Relaxed structures: VB

In VB, every B atom was replaced by C or Ga. Each began in the structure of VB, and the atoms and the lattice relaxed within its symmetry.

VB (Cmcm), relaxed in PBEsol (VASP):
{"group": "Cmcm", "cell": {"a": 3.016, "b": 7.975, "c": 2.949}, "sites": [["B", "4c", 0, 0.4371, 0.75], ["V", "4c", 0, 0.1476, 0.75]]}

VB (Cmcm), relaxed in vdW-DF3-opt2 (Quantum ESPRESSO):
{"group": "Cmcm", "cell": {"a": 3.031, "b": 8.003, "c": 2.957}, "sites": [["B", "4c", 0, 0.4371, 0.75], ["V", "4c", 0, 0.1479, 0.75]]}

VC (Cmcm), unstable to distortion according to a learned potential, relaxed in PBEsol (VASP):
{"group": "Cmcm", "cell": {"a": 2.973, "b": 7.549, "c": 2.917}, "sites": [["C", "4c", 0, 0.4273, 0.75], ["V", "4c", 0, 0.1403, 0.75]]}

VGa (Cmcm), relaxed in vdW-DF3-opt2 (Quantum ESPRESSO):
{"group": "Cmcm", "cell": {"a": 2.709, "b": 9.995, "c": 4.107}, "sites": [["Ga", "4c", 0, 0.4258, 0.25], ["V", "4c", 0, 0.1741, 0.25]]}

VC (Cmcm), held on the lattice of VB, relaxed in PBEsol (VASP):
{"group": "Cmcm", "cell": {"a": 3.016, "b": 7.975, "c": 2.949}, "sites": [["C", "4c", 0, 0.3897, 0.75], ["V", "4c", 0, 0.1348, 0.75]]}

VC (Cmcm), held on the lattice of VB, relaxed in vdW-DF3-opt2 (Quantum ESPRESSO):
{"group": "Cmcm", "cell": {"a": 3.031, "b": 8.003, "c": 2.957}, "sites": [["C", "4c", 0, 0.3857, 0.75], ["V", "4c", 0, 0.1342, 0.75]]}
